Relaxed structures from a DFT study of K on In's site in In2O3 (Ia-3)

They can include metastable forms and reference structures, such as a clean host or a free molecule. Learned potentials proposed many of the starting structures, and made any amorphous part.

A periodic cell (In31KO48, charge -1, net moment 1 μB), relaxed in HSE06:
80
Lattice="0 0 -10.1568 0 10.1568 0 10.1568 0 0" pbc="T T T"
In 7.612 7.27 -10.125
In 2.549 7.93 -10.115
O 3.689 1.322 -9.183
O 6.437 3.741 -9.216
O 1.432 6.315 -9.19
O 8.557 8.68 -8.932
O 0.921 3.525 -8.843
O 6.037 6.462 -8.791
O 4.205 8.735 -8.815
O 6.467 1.006 -8.703
O 8.805 1.685 -8.733
O 3.699 4.085 -8.745
O 8.82 5.974 -8.722
O 1.482 8.935 -8.547
In 5.06 2.545 -7.964
In 10.127 7.592 -7.927
In 2.178 5.051 -7.628
In 7.266 5.056 -7.622
In 2.897 10.12 -7.615
In 7.925 10.103 -7.547
In 5.095 7.601 -7.26
In 10.128 2.567 -7.217
O 1.313 0.978 -6.579
O 8.791 4.113 -6.461
O 3.731 6.027 -6.504
O 4.097 1.409 -6.432
O 6.041 3.654 -6.429
O 0.956 6.46 -6.421
O 6.403 9.175 -6.449
O 9.192 8.713 -6.328
O 1.421 3.739 -6.059
O 8.724 1.33 -6.039
O 6.507 6.416 -6.029
O 3.687 8.788 -6.041
In 2.528 2.179 -5.106
In 0.001 5.085 -5.068
In 5.077 5.079 -5.074
In 2.536 7.262 -5.102
In 0.011 10.146 -5.079
In 5.066 10.145 -5.069
In 7.618 2.886 -5.048
In 7.626 7.954 -5.036
O 1.44 8.817 -4.176
O 6.464 1.358 -4.128
O 3.646 3.731 -4.129
O 8.746 6.425 -4.086
O 0.963 1.427 -3.835
O 3.728 0.955 -3.695
O 9.2 3.686 -3.746
O 6.422 4.116 -3.652
O 1.362 6.039 -3.686
O 4.121 6.503 -3.731
O 6.064 8.739 -3.722
O 8.839 9.179 -3.611
In 5.034 2.539 -2.909
In 0.042 7.616 -2.873
In 7.282 0.027 -2.56
In 2.889 5.109 -2.535
In 7.965 5.118 -2.538
In 2.235 10.108 -2.545
In 0.059 2.556 -2.251
In 5.094 7.633 -2.18
O 8.672 1.25 -1.641
O 1.215 8.554 -1.463
O 4.121 3.698 -1.37
O 1.342 4.172 -1.426
O 6.42 6.072 -1.416
O 3.826 9.193 -1.426
O 5.95 1.428 -1.348
O 9.177 6.564 -1.318
O 1.618 1.471 -1.216
O 8.728 3.849 -0.987
O 3.682 6.43 -0.954
O 6.569 8.848 -0.971
In 7.529 2.312 -0.182
K 10.135 0.014 -0.006
In 2.561 2.872 -0.04
In 0 5.08 -0.006
In 5.058 5.095 0
In 5.102 10.139 -0.006

A periodic cell (In31KO48, charge -2), relaxed in HSE06:
80
Lattice="0 0 -10.1568 0 10.1568 0 10.1568 0 0" pbc="T T T"
In 7.605 7.27 -10.127
In 2.55 7.935 -10.124
O 3.612 1.327 -9.176
O 6.465 3.732 -9.198
O 1.42 6.351 -9.198
O 8.538 8.675 -8.947
O 0.982 3.614 -8.832
O 6.037 6.461 -8.797
O 4.182 8.72 -8.821
O 6.35 0.96 -8.739
O 8.942 1.618 -8.676
O 3.732 4.098 -8.744
O 8.817 5.973 -8.723
O 1.481 8.942 -8.54
In 5.059 2.52 -7.978
In 10.119 7.605 -7.938
In 7.934 0.036 -7.608
In 7.267 5.046 -7.623
In 2.18 5.06 -7.638
In 2.887 10.125 -7.609
In 10.124 2.55 -7.272
In 5.109 7.62 -7.271
O 1.326 0.982 -6.545
O 8.793 4.119 -6.464
O 3.736 6.035 -6.513
O 6.423 9.195 -6.469
O 4.097 1.415 -6.426
O 6.034 3.646 -6.423
O 0.96 6.466 -6.427
O 9.194 8.736 -6.354
O 1.414 3.733 -6.061
O 8.72 1.338 -5.975
O 6.509 6.419 -6.038
O 3.694 8.794 -6.04
In 5.078 0 -5.081
In 10.155 -0.001 -5.081
In 2.519 2.181 -5.099
In 5.077 5.078 -5.081
In 10.155 5.078 -5.081
In 2.535 7.268 -5.112
In 7.635 7.975 -5.063
In 7.619 2.888 -5.05
O 1.435 8.818 -4.186
O 6.46 1.362 -4.122
O 3.645 3.737 -4.124
O 8.74 6.423 -4.101
O 0.96 1.42 -3.808
O 3.731 0.961 -3.693
O 9.194 3.69 -3.735
O 1.361 6.038 -3.698
O 4.12 6.51 -3.739
O 6.057 8.741 -3.736
O 6.418 4.12 -3.648
O 8.828 9.173 -3.617
In 5.045 2.536 -2.891
In 0.03 7.606 -2.889
In 7.269 0.031 -2.553
In 2.22 10.121 -2.553
In 2.887 5.109 -2.539
In 7.974 5.096 -2.523
In 0.035 2.55 -2.224
In 5.095 7.636 -2.185
O 8.674 1.212 -1.62
O 1.211 8.539 -1.484
O 4.118 3.696 -1.365
O 1.337 4.184 -1.438
O 6.422 6.058 -1.418
O 3.804 9.195 -1.424
O 5.972 1.436 -1.341
O 9.172 6.542 -1.33
O 1.617 1.482 -1.216
O 8.734 3.805 -0.964
O 3.689 6.424 -0.964
O 6.541 8.83 -0.985
K 0.001 0.002 -0.001
In 5.077 0 -0.003
In 7.604 2.221 -0.038
In 2.549 2.887 -0.035
In 5.078 5.078 -0.003
In 10.155 5.078 -0.002

A periodic cell (In31KO48, charge -1, net moment 1 μB), relaxed in HSE06:
80
Lattice="0 0 -10.1568 0 10.1568 0 10.1568 0 0" pbc="T T T"
In 0 5.076 -10.153
In 7.588 7.277 -10.117
In 2.645 7.862 -9.99
O 3.606 1.321 -9.186
O 6.477 3.729 -9.204
O 1.423 6.335 -9.178
O 8.529 8.669 -8.931
O 0.986 3.612 -8.835
O 6.027 6.458 -8.798
O 4.214 8.738 -8.801
O 6.352 0.968 -8.743
O 8.968 1.591 -8.706
O 3.737 4.092 -8.747
O 8.818 5.979 -8.734
O 1.482 8.941 -8.568
In 5.066 2.525 -7.982
In 10.114 7.606 -7.923
In 7.938 0.045 -7.613
In 2.192 5.049 -7.627
In 7.271 5.047 -7.628
In 2.876 10.136 -7.609
In 10.124 2.54 -7.29
In 5.121 7.617 -7.254
O 1.327 0.975 -6.535
O 8.799 4.112 -6.481
O 3.739 6.045 -6.512
O 6.43 9.2 -6.471
O 4.098 1.42 -6.438
O 6.038 3.651 -6.428
O 0.968 6.48 -6.415
O 9.214 8.737 -6.327
O 1.413 3.733 -6.073
O 8.723 1.339 -5.986
O 6.513 6.421 -6.041
O 3.682 8.805 -6.035
In 5.089 0.013 -5.099
In 10.155 0.016 -5.069
In 2.534 2.204 -5.123
In 7.623 2.894 -5.06
In 5.081 5.08 -5.089
In 10.155 5.066 -5.101
In 2.544 7.275 -5.103
In 7.626 7.979 -5.072
O 6.47 1.367 -4.129
O 3.647 3.748 -4.13
O 8.717 6.407 -4.123
O 1.454 8.827 -4.077
O 0.971 1.447 -3.818
O 3.761 0.992 -3.709
O 9.196 3.697 -3.742
O 6.422 4.128 -3.655
O 1.355 6.039 -3.701
O 4.113 6.507 -3.737
O 6.053 8.748 -3.736
O 8.84 9.171 -3.596
In 10.149 7.565 -2.972
In 5.067 2.56 -2.899
In 7.252 0.039 -2.557
In 2.255 0.074 -2.594
In 2.886 5.098 -2.543
In 7.972 5.098 -2.53
In 0.023 2.566 -2.225
In 5.091 7.621 -2.199
O 8.661 1.227 -1.634
O 4.114 3.692 -1.367
O 1.335 4.177 -1.44
O 6.439 6.066 -1.417
O 1.262 8.449 -1.441
O 3.696 9.154 -1.426
O 5.954 1.426 -1.347
O 9.209 6.609 -1.327
O 1.588 1.462 -1.202
O 8.73 3.831 -0.97
O 3.701 6.416 -0.958
O 6.488 8.832 -0.986
In 5.065 0.016 -0.003
In 7.61 2.222 -0.041
In 2.542 2.884 -0.032
In 5.09 5.061 -0.006
K 10.116 10.11 -0.045

A periodic cell (In31KO48, charge +4), relaxed in HSE06:
80
Lattice="0 0 -10.1568 0 10.1568 0 10.1568 0 0" pbc="T T T"
In 5.092 0.001 -10.139
O 1.422 0.125 -10.105
In 2.608 2.934 -10.094
In 7.494 7.194 -10.096
In 2.8 7.758 -10.066
O 3.743 1.352 -9.153
O 6.49 3.712 -9.23
O 1.291 6.727 -9.199
O 1.002 0.674 -8.918
O 9.797 1.101 -8.912
O 8.549 8.56 -8.912
O 6.639 1.007 -8.815
O 0.986 3.75 -8.814
O 8.749 5.878 -8.805
O 5.932 6.467 -8.809
O 3.747 4.127 -8.714
O 3.982 8.794 -8.721
In 5.157 2.542 -7.971
In 9.887 7.378 -7.817
In 7.23 5.031 -7.62
In 2.225 5.057 -7.572
In 7.984 10.062 -7.596
In 3.016 0.1 -7.476
In 0.056 2.557 -7.262
In 5.07 7.587 -7.224
O 8.827 4.06 -6.561
O 3.721 6.054 -6.48
O 6.401 9.163 -6.521
O 1.41 0.877 -6.39
O 4.194 1.471 -6.405
O 6.065 3.655 -6.435
O 0.964 6.435 -6.422
O 9.232 8.691 -6.287
O 8.791 1.319 -6.172
O 1.45 3.676 -6.07
O 6.496 6.405 -6.067
O 3.64 8.814 -5.983
In 5.14 0.005 -5.115
In 2.576 2.206 -5.072
In 7.623 2.857 -5.136
In 10.152 4.978 -5.126
In 5.091 5.067 -5.085
In 7.572 7.941 -5.073
In 10.136 0.002 -5.008
In 2.56 7.231 -5.05
O 6.524 1.343 -4.178
O 8.666 6.325 -4.199
O 3.664 3.728 -4.13
O 1.418 8.716 -3.874
O 9.164 3.631 -3.807
O 3.822 0.983 -3.717
O 6.417 4.093 -3.679
O 1.339 5.936 -3.71
O 4.098 6.463 -3.725
O 6.035 8.723 -3.744
O 1.024 1.385 -3.648
O 8.823 9.14 -3.583
In 10.077 7.416 -3.118
In 5.095 2.571 -2.933
In 2.385 0.001 -2.701
In 7.178 0.029 -2.614
In 2.873 4.99 -2.571
In 7.929 5.067 -2.585
In 10.062 2.57 -2.26
In 5.102 7.56 -2.237
O 8.611 1.22 -1.636
O 5.894 1.368 -1.396
O 4.102 3.62 -1.354
O 1.341 3.954 -1.415
O 6.448 6.039 -1.426
O 9.293 6.632 -1.363
O 3.57 9.055 -1.384
O 8.712 3.836 -1.004
O 3.683 6.305 -1.005
O 6.437 8.804 -0.958
O 1.601 1.137 -0.925
K 9.544 9.318 -0.817
In 7.483 2.264 -0.222
In 0.002 5.091 -0.057
In 5.095 5.013 -0.029

A periodic cell (In31KO48, charge +3, net moment 1 μB), relaxed in DD-RSH-CAM:
80
Lattice="0 0 -10.1568 0 10.1568 0 10.1568 0 0" pbc="T T T"
In 5.108 10.154 -10.153
In 2.604 2.89 -10.098
In 7.524 7.226 -10.112
In 2.849 7.77 -10.08
O 1.85 9.887 -10.113
O 3.756 1.376 -9.175
O 6.479 3.717 -9.235
O 1.363 6.668 -9.182
O 8.514 8.596 -8.887
O 1.269 10.008 -8.867
O 6.498 0.984 -8.779
O 9.051 1.644 -8.817
O 1 3.713 -8.822
O 8.782 5.918 -8.799
O 5.972 6.454 -8.819
O 4.079 8.77 -8.76
O 3.73 4.135 -8.739
In 5.126 2.537 -7.979
In 9.935 7.458 -7.857
In 7.246 5.042 -7.639
In 2.207 5.083 -7.608
In 7.923 10.096 -7.585
In 2.941 0.101 -7.548
In 0.047 2.562 -7.237
In 5.074 7.592 -7.246
O 6.056 3.666 -6.46
O 8.813 4.08 -6.538
O 3.711 6.066 -6.491
O 6.387 9.159 -6.495
O 1.345 0.962 -6.375
O 4.133 1.45 -6.431
O 0.953 6.467 -6.434
O 9.218 8.717 -6.295
O 8.751 1.322 -6.118
O 1.436 3.72 -6.069
O 6.487 6.412 -6.073
O 3.606 8.822 -6.024
In 5.098 0.007 -5.13
In 2.559 2.213 -5.085
In 7.599 2.87 -5.141
In 10.141 5.025 -5.141
In 5.078 5.069 -5.106
In 2.555 7.238 -5.056
In 7.577 7.952 -5.087
In 10.121 0.023 -5.002
O 6.486 1.352 -4.18
O 8.671 6.362 -4.164
O 3.666 3.719 -4.131
O 1.416 8.73 -3.866
O 9.149 3.671 -3.83
O 6.05 8.74 -3.763
O 3.797 0.994 -3.733
O 6.405 4.099 -3.7
O 1.333 5.957 -3.704
O 4.097 6.456 -3.741
O 1.026 1.385 -3.604
O 8.825 9.158 -3.593
In 10.071 7.457 -3.081
In 5.092 2.561 -2.93
In 2.398 10.152 -2.676
In 7.196 0.039 -2.616
In 2.877 4.985 -2.577
In 7.912 5.077 -2.603
In 10.033 2.606 -2.304
In 5.128 7.563 -2.263
O 8.61 1.26 -1.661
O 3.684 9.006 -1.48
O 5.928 1.381 -1.391
O 4.096 3.623 -1.365
O 1.348 3.895 -1.411
O 6.463 6.056 -1.434
O 9.332 6.682 -1.32
O 8.713 3.879 -1.043
O 3.7 6.294 -1.021
O 6.482 8.814 -0.983
O 1.673 0.88 -0.775
K 9.677 9.522 -0.623
In 7.515 2.27 -0.173
In 5.097 5.013 -0.033
In 0.003 5.081 -0.042

A periodic cell (In31KO48, charge +2), relaxed in DD-RSH-CAM:
80
Lattice="0 0 -10.1568 0 10.1568 0 10.1568 0 0" pbc="T T T"
O 1.819 9.879 -10.151
In 2.588 2.896 -10.105
In 7.53 7.228 -10.107
In 2.855 7.769 -10.082
O 3.715 1.388 -9.193
O 6.482 3.716 -9.23
O 1.358 6.686 -9.183
O 1.3 10.034 -8.885
O 6.383 0.951 -8.766
O 9.002 1.555 -8.76
O 1.005 3.749 -8.849
O 8.778 5.914 -8.794
O 5.967 6.453 -8.824
O 8.474 8.574 -8.839
O 4.078 8.77 -8.764
O 3.736 4.135 -8.744
In 5.116 2.534 -7.995
In 9.922 7.46 -7.844
In 2.949 0.1 -7.557
In 7.961 0.054 -7.628
In 7.238 5.027 -7.642
In 2.206 5.067 -7.605
In 10.133 2.506 -7.337
In 5.1 7.612 -7.25
O 6.04 3.66 -6.454
O 8.794 4.083 -6.535
O 3.716 6.064 -6.501
O 6.424 9.187 -6.504
O 1.354 0.924 -6.385
O 4.125 1.456 -6.436
O 0.959 6.454 -6.433
O 9.252 8.71 -6.276
O 1.403 3.685 -6.113
O 6.492 6.419 -6.078
O 8.762 1.32 -6.003
O 3.629 8.818 -6.029
In 10.14 5.001 -5.153
In 5.12 0.018 -5.144
In 2.54 2.212 -5.104
In 7.603 2.871 -5.133
In 5.076 5.065 -5.116
In 2.557 7.237 -5.071
In 7.593 7.973 -5.103
In 10.129 0.027 -4.993
O 6.476 1.361 -4.169
O 8.669 6.359 -4.163
O 3.657 3.719 -4.144
O 1.428 8.72 -3.866
O 9.152 3.68 -3.815
O 6.056 8.743 -3.768
O 3.804 0.991 -3.746
O 6.4 4.102 -3.699
O 1.332 5.953 -3.71
O 4.101 6.457 -3.748
O 1.043 1.391 -3.604
O 8.832 9.156 -3.575
In 10.068 7.46 -3.081
In 5.1 2.551 -2.919
In 2.411 10.148 -2.691
In 7.197 0.05 -2.605
In 2.879 4.984 -2.587
In 7.914 5.061 -2.598
In 10.038 2.602 -2.293
In 5.141 7.562 -2.27
O 8.606 1.28 -1.68
O 3.695 9.004 -1.483
O 5.946 1.381 -1.383
O 4.096 3.623 -1.373
O 1.356 3.898 -1.431
O 6.468 6.051 -1.434
O 9.346 6.704 -1.306
O 8.727 3.887 -1.028
O 3.699 6.29 -1.025
O 6.487 8.806 -0.99
O 1.671 0.869 -0.81
K 9.63 9.604 -0.523
In 5.096 0.012 -0.01
In 7.625 2.224 -0.037
In 5.107 5.002 -0.039
In 0.004 5.097 -0.044

A periodic cell (In31KO48, charge +1, net moment 1 μB), relaxed in DD-RSH-CAM:
80
Lattice="0 0 -10.1568 0 10.1568 0 10.1568 0 0" pbc="T T T"
In 5.067 0.011 -10.136
In 7.546 2.279 -10.05
In 0.014 5.03 -10.143
In 5.136 5.082 -10.145
In 7.626 7.296 -10.117
In 2.783 7.794 -9.872
K 0.494 0.449 -9.638
O 3.608 1.308 -9.182
O 6.462 3.768 -9.15
O 1.448 6.306 -9.205
O 8.631 8.726 -9.02
O 0.991 3.574 -8.838
O 8.826 5.967 -8.779
O 6.065 6.479 -8.785
O 6.317 0.977 -8.723
O 3.753 4.1 -8.732
O 4.285 8.745 -8.739
O 8.871 1.66 -8.628
O 1.603 8.829 -8.509
In 10.133 7.596 -7.955
In 5.045 2.53 -7.937
In 7.93 0.008 -7.626
In 2.191 5.046 -7.615
In 7.278 5.069 -7.607
In 2.933 10.102 -7.545
In 10.107 2.575 -7.233
In 5.115 7.582 -7.214
O 1.324 0.952 -6.563
O 8.789 4.127 -6.457
O 3.726 6.035 -6.478
O 6.424 9.184 -6.47
O 4.095 1.396 -6.412
O 6.039 3.643 -6.414
O 0.966 6.474 -6.42
O 9.219 8.734 -6.388
O 1.413 3.727 -6.071
O 8.739 1.341 -5.977
O 6.489 6.398 -6.041
O 3.658 8.783 -5.965
In 10.138 0.003 -5.096
In 2.551 2.203 -5.134
In 7.619 2.874 -5.076
In 0 5.075 -5.107
In 5.076 5.051 -5.082
In 2.523 7.249 -5.066
In 7.603 7.945 -5.138
In 5.091 10.148 -5.085
O 6.497 1.328 -4.099
O 3.668 3.716 -4.115
O 8.686 6.371 -4.145
O 1.004 1.427 -3.856
O 1.374 8.789 -3.863
O 8.704 9.13 -3.762
O 3.812 0.987 -3.674
O 9.228 3.677 -3.733
O 6.451 4.088 -3.663
O 1.338 6.047 -3.693
O 4.1 6.465 -3.709
O 5.969 8.693 -3.739
In 10.023 7.547 -3.021
In 5.123 2.549 -2.888
In 2.288 0.118 -2.595
In 2.923 5.084 -2.56
In 7.169 10.059 -2.616
In 7.985 5.044 -2.533
In 0.222 2.683 -2.301
In 5.069 7.58 -2.179
O 9.13 0.582 -1.714
O 9.926 9.726 -1.667
O 4.199 3.685 -1.361
O 1.399 4.243 -1.414
O 6.505 6.048 -1.396
O 9.263 6.527 -1.365
O 6.226 1.404 -1.35
O 1.7 1.593 -1.281
O 3.513 9.115 -1.308
O 8.803 3.583 -1.034
O 6.411 8.806 -0.996
O 3.744 6.404 -0.938
In 2.63 2.945 -0.018

A periodic cell (In31KO48, net moment 2 μB), relaxed in DD-RSH-CAM:
80
Lattice="0 0 -10.1568 0 10.1568 0 10.1568 0 0" pbc="T T T"
In 7.594 7.273 -10.122
In 2.657 7.863 -9.978
O 3.667 1.32 -9.186
O 6.451 3.732 -9.221
O 1.425 6.317 -9.163
O 8.562 8.682 -8.937
O 6.477 0.999 -8.754
O 8.955 1.767 -8.776
O 0.965 3.559 -8.832
O 3.721 4.081 -8.752
O 6.039 6.452 -8.785
O 4.229 8.743 -8.784
O 8.817 5.985 -8.74
O 1.501 8.927 -8.547
In 5.08 2.526 -7.982
In 10.13 7.591 -7.914
In 2.199 5.052 -7.626
In 7.271 5.056 -7.629
In 2.897 10.128 -7.6
In 7.88 10.076 -7.567
In 0.024 2.595 -7.195
In 5.096 7.586 -7.24
O 1.329 0.983 -6.539
O 8.805 4.113 -6.469
O 3.729 6.041 -6.491
O 4.108 1.403 -6.447
O 6.052 3.66 -6.447
O 0.964 6.476 -6.403
O 6.395 9.156 -6.441
O 9.188 8.723 -6.32
O 8.715 1.334 -6.133
O 1.438 3.753 -6.054
O 6.498 6.414 -6.031
O 3.669 8.796 -6.018
In 5.077 0 -5.081
In 10.155 0 -5.081
In 2.552 2.202 -5.121
In 7.614 2.888 -5.084
In 5.077 5.078 -5.081
In 10.156 5.078 -5.081
In 2.54 7.268 -5.078
In 7.602 7.954 -5.04
O 6.486 1.36 -4.144
O 3.656 3.742 -4.131
O 8.716 6.403 -4.108
O 1.439 8.822 -4.029
O 0.966 1.433 -3.842
O 9.19 3.68 -3.759
O 3.76 1 -3.721
O 6.425 4.115 -3.67
O 1.349 6.043 -3.693
O 4.102 6.496 -3.715
O 6.047 8.754 -3.715
O 8.825 9.174 -3.623
In 10.13 7.561 -2.966
In 5.059 2.57 -2.922
In 7.258 0.028 -2.562
In 2.274 0.081 -2.595
In 2.883 5.101 -2.533
In 7.955 5.104 -2.536
In 0.025 2.565 -2.248
In 5.074 7.63 -2.18
O 8.654 1.23 -1.614
O 5.926 1.413 -1.378
O 4.115 3.704 -1.377
O 1.337 4.172 -1.422
O 6.433 6.075 -1.41
O 1.199 8.389 -1.386
O 3.677 9.157 -1.408
O 9.19 6.597 -1.33
O 1.593 1.474 -1.225
O 8.729 3.839 -0.999
O 6.487 8.836 -0.975
O 3.703 6.424 -0.94
In 7.497 2.293 -0.184
K -0.001 0 -0.002
In 5.077 0 -0.003
In 2.56 2.883 -0.04
In 5.077 5.078 -0.003
In 10.155 5.078 -0.003

A periodic cell (In31KO48, charge -1, net moment 1 μB), relaxed in DD-RSH-CAM:
80
Lattice="0 0 -10.1568 0 10.1568 0 10.1568 0 0" pbc="T T T"
In 5.062 5.092 -10.155
In 7.605 7.262 -10.125
In 2.55 7.934 -10.122
In 5.096 10.141 -10.148
O 3.667 1.326 -9.174
O 6.452 3.734 -9.208
O 1.419 6.337 -9.187
O 8.551 8.673 -8.939
O 0.961 3.575 -8.813
O 6.038 6.454 -8.788
O 4.194 8.732 -8.805
O 6.46 1.002 -8.747
O 8.944 1.698 -8.737
O 3.719 4.089 -8.749
O 8.814 5.976 -8.729
O 1.486 8.939 -8.543
In 5.066 2.526 -7.971
In 10.131 7.594 -7.931
In 2.19 5.065 -7.634
In 7.268 5.061 -7.619
In 2.897 10.119 -7.608
In 7.892 10.085 -7.575
In 5.091 7.597 -7.26
In 0.029 2.601 -7.181
O 1.327 0.994 -6.548
O 8.803 4.114 -6.458
O 3.73 6.035 -6.496
O 4.1 1.401 -6.43
O 6.049 3.656 -6.436
O 0.961 6.458 -6.425
O 6.399 9.165 -6.443
O 9.176 8.727 -6.345
O 8.712 1.344 -6.102
O 1.439 3.752 -6.032
O 6.502 6.415 -6.031
O 3.689 8.786 -6.039
In 2.534 2.175 -5.088
In 7.615 2.886 -5.061
In 0.002 5.095 -5.062
In 5.077 5.077 -5.076
In 2.534 7.265 -5.098
In 5.063 10.143 -5.067
In 10.154 10.148 -5.092
In 7.622 7.956 -5.038
O 1.422 8.816 -4.183
O 6.464 1.359 -4.134
O 3.657 3.729 -4.118
O 8.75 6.431 -4.085
O 0.949 1.415 -3.826
O 3.724 0.959 -3.697
O 9.192 3.689 -3.743
O 6.427 4.113 -3.662
O 1.364 6.046 -3.69
O 4.118 6.497 -3.727
O 6.058 8.744 -3.72
O 8.823 9.182 -3.628
In 5.038 2.542 -2.912
In 0.037 7.613 -2.881
In 7.267 0.025 -2.559
In 2.887 5.109 -2.531
In 7.97 5.108 -2.533
In 2.225 10.117 -2.548
In 0.036 2.554 -2.237
In 5.09 7.635 -2.175
O 8.648 1.237 -1.611
O 1.218 8.549 -1.481
O 5.938 1.416 -1.368
O 4.122 3.701 -1.368
O 1.343 4.175 -1.417
O 6.424 6.062 -1.408
O 3.809 9.193 -1.407
O 9.17 6.541 -1.33
O 1.605 1.485 -1.221
O 8.734 3.819 -0.981
O 3.689 6.431 -0.958
O 6.547 8.83 -0.979
In 7.498 2.29 -0.176
In 2.563 2.878 -0.038
In 0 5.079 -0.002
K 10.143 10.141 -0.022

A periodic cell (In31KO48, charge -2), relaxed in DD-RSH-CAM:
80
Lattice="0 0 -10.1568 0 10.1568 0 10.1568 0 0" pbc="T T T"
In 7.605 7.268 -10.125
In 2.549 7.933 -10.128
O 3.619 1.331 -9.174
O 6.458 3.731 -9.194
O 1.414 6.351 -9.196
O 8.54 8.664 -8.938
O 0.984 3.62 -8.828
O 3.728 4.096 -8.751
O 6.038 6.455 -8.793
O 4.181 8.725 -8.818
O 6.35 0.963 -8.745
O 8.934 1.616 -8.665
O 8.814 5.974 -8.728
O 1.492 8.934 -8.542
In 5.059 2.52 -7.98
In 10.124 7.606 -7.936
In 7.932 0.031 -7.609
In 7.266 5.048 -7.622
In 2.178 5.059 -7.638
In 2.888 10.123 -7.609
In 10.122 2.55 -7.27
In 5.107 7.62 -7.27
O 1.331 0.984 -6.539
O 8.789 4.117 -6.458
O 3.731 6.037 -6.505
O 6.425 9.191 -6.462
O 4.095 1.408 -6.43
O 6.036 3.654 -6.428
O 0.964 6.459 -6.428
O 9.192 8.742 -6.354
O 1.407 3.729 -6.063
O 8.725 1.341 -5.977
O 6.501 6.424 -6.04
O 3.7 8.79 -6.042
In 5.078 0 -5.081
In 10.155 0 -5.081
In 2.519 2.18 -5.099
In 7.619 2.889 -5.051
In 5.077 5.078 -5.081
In 10.155 5.078 -5.081
In 2.536 7.267 -5.11
In 7.635 7.976 -5.063
O 1.43 8.815 -4.184
O 6.454 1.366 -4.12
O 3.653 3.732 -4.122
O 8.747 6.427 -4.099
O 0.962 1.414 -3.808
O 3.73 0.964 -3.701
O 9.191 3.697 -3.733
O 6.424 4.119 -3.657
O 1.365 6.039 -3.704
O 4.118 6.502 -3.734
O 6.059 8.748 -3.732
O 8.824 9.171 -3.623
In 5.047 2.536 -2.892
In 0.032 7.607 -2.891
In 7.267 0.033 -2.553
In 2.222 10.126 -2.553
In 2.888 5.107 -2.54
In 7.976 5.096 -2.523
In 0.03 2.55 -2.226
In 5.096 7.636 -2.183
O 8.663 1.221 -1.618
O 1.22 8.541 -1.495
O 4.117 3.702 -1.369
O 1.34 4.182 -1.433
O 6.426 6.06 -1.411
O 3.804 9.192 -1.418
O 5.974 1.431 -1.344
O 9.17 6.536 -1.334
O 1.615 1.493 -1.225
O 8.74 3.804 -0.966
O 3.696 6.426 -0.968
O 6.535 8.825 -0.988
K 0.001 0.002 -0.001
In 5.077 0 -0.003
In 7.605 2.223 -0.033
In 2.549 2.888 -0.037
In 5.078 5.078 -0.003
In 10.155 5.078 -0.002

A periodic cell (In31KO48, charge -1, net moment 1 μB), relaxed in DD-RSH-CAM:
80
Lattice="0 0 -10.1568 0 10.1568 0 10.1568 0 0" pbc="T T T"
In 7.593 7.277 -10.12
In 2.662 7.861 -9.983
O 3.609 1.326 -9.186
O 6.469 3.727 -9.206
O 1.427 6.335 -9.176
O 8.54 8.665 -8.928
O 6.347 0.969 -8.754
O 0.985 3.615 -8.834
O 3.734 4.092 -8.755
O 6.033 6.455 -8.795
O 4.218 8.74 -8.792
O 8.945 1.603 -8.688
O 8.815 5.978 -8.742
O 1.505 8.923 -8.555
In 5.066 2.524 -7.987
In 10.118 7.604 -7.923
In 7.93 0.043 -7.616
In 2.188 5.045 -7.629
In 7.268 5.048 -7.631
In 2.885 10.137 -7.606
In 10.12 2.541 -7.287
In 5.12 7.615 -7.249
O 1.332 0.975 -6.531
O 8.792 4.11 -6.475
O 3.73 6.046 -6.502
O 6.431 9.199 -6.466
O 4.098 1.414 -6.444
O 6.039 3.661 -6.436
O 0.967 6.472 -6.415
O 9.211 8.74 -6.328
O 1.406 3.728 -6.079
O 8.732 1.34 -5.984
O 6.501 6.428 -6.043
O 3.688 8.8 -6.03
In -0.001 0.013 -5.067
In 5.093 0.016 -5.099
In 2.537 2.207 -5.13
In 7.621 2.892 -5.066
In 5.079 5.08 -5.089
In 10.153 5.059 -5.104
In 2.544 7.271 -5.096
In 7.619 7.984 -5.074
O 6.468 1.371 -4.126
O 3.653 3.746 -4.129
O 8.714 6.403 -4.13
O 1.445 8.815 -4.051
O 0.984 1.437 -3.821
O 3.762 1 -3.723
O 9.193 3.7 -3.74
O 6.426 4.125 -3.668
O 1.351 6.041 -3.708
O 4.11 6.5 -3.726
O 6.054 8.758 -3.731
O 8.831 9.164 -3.609
In 10.126 7.551 -2.986
In 5.07 2.563 -2.904
In 7.255 0.041 -2.556
In 2.273 0.083 -2.595
In 2.886 5.1 -2.541
In 7.966 5.092 -2.527
In 0.022 2.563 -2.232
In 5.087 7.632 -2.191
O 8.66 1.229 -1.627
O 5.956 1.422 -1.358
O 4.115 3.701 -1.376
O 1.341 4.177 -1.437
O 6.439 6.07 -1.412
O 1.223 8.429 -1.422
O 3.69 9.154 -1.415
O 9.198 6.591 -1.344
O 1.6 1.478 -1.223
O 8.74 3.827 -0.974
O 3.709 6.42 -0.952
O 6.487 8.83 -0.987
In 5.061 0.016 -0.012
In 7.607 2.225 -0.041
In 2.546 2.891 -0.036
In 0.003 5.081 -0.003
In 5.093 5.061 -0.007
K 10.143 10.146 -0.011
